Relaxed structures: Nb3Al

In Nb3Al, every Al atom was replaced by Ga, Ge, Sn or Pb. Each began in the structure of Nb3Al, and the atoms and the lattice relaxed within its symmetry.

Nb3Pb (Pm-3n), held on the lattice of Nb3Al, relaxed in PBE (VASP):
{"group": "Pm-3n", "cell": {"a": 5.194}, "sites": [["Nb", "6c", 0, 0.5, 0.25], ["Pb", "2a", 0, 0, 0]]}
